Computed properties of ZrSe2Cl2 (C2/m)

The starting structure is a calculated one, made by putting other elements into a structure from the Materials Project or the Crystallography Open Database and relaxing it with the learned potential PET-OMat.

We optimised the atoms and lattice with plane-wave r2SCAN+D3(BJ) in our DFT code, keeping the symmetry. We then ran the hybrid HSE06+D3(BJ) (VASP) and the hybrid HSE12 (our DFT code) on the result. For comparison we relaxed it with rVV10 (our DFT code).

Computing times, on virtual CPUs of a shared AMD EPYC server
Method | k-points | One run
r2SCAN+D3(BJ) (our DFT code) | 6×6×5 | 2 min on 1 CPU
rVV10 (our DFT code) | 6×6×5 | 72 s on 1 CPU
r2SCAN (VASP) | 6×6×5 | not given
HSE12 (our DFT code) | 3×3×3 | 42 s on 2 CPUs
HSE06+D3(BJ) (VASP) | 3×3×3 | not given
One run is the wall time to compute the 10-atom cell from scratch, at fixed geometry with those k-points, plus any analysis of its bands, orbitals and charges, which differs between methods.

HSE12 is a refit of the screened hybrid HSE06, with more exact exchange.

data_ZrSe2Cl2
_symmetry_space_group_name_H-M 'C2/m'
_symmetry_Int_Tables_number 12
_cell_length_a 6.473
_cell_length_b 12.218
_cell_length_c 6.793
_cell_angle_alpha 90
_cell_angle_beta 112.17
_cell_angle_gamma 90
loop_
_atom_site_label
_atom_site_fract_x
_atom_site_fract_y
_atom_site_fract_z
Cl1 0.2776 0.2844 0.2363
Se1 0.1402 0 0.3393
Se2 0.3483 0 0.1254
Zr1 0 0.1453 0

Zr has 4 Cl at 2.55 to 2.67 and 4 Se at 2.74 to 2.78 Å.

Band gap (eV): r2SCAN+D3(BJ) gives 1.15, HSE06+D3(BJ) gives 1.73, rVV10 gives 0.62, HSE12 gives 2.00
Formation energy (eV/atom): r2SCAN+D3(BJ) gives −1.581, rVV10 gives −1.425
Volume per atom (Å³): r2SCAN+D3(BJ) gives 24.88, rVV10 gives 25.22
Harmonic-mean electron mass (m_e): r2SCAN+D3(BJ) gives 0.486

In r2SCAN+D3(BJ) the gap is indirect; the valence edge is mainly Se p and Zr d; the conduction edge is mainly Se p.

At 0 K, r2SCAN+D3(BJ) finds no imaginary vibration at the zone centre.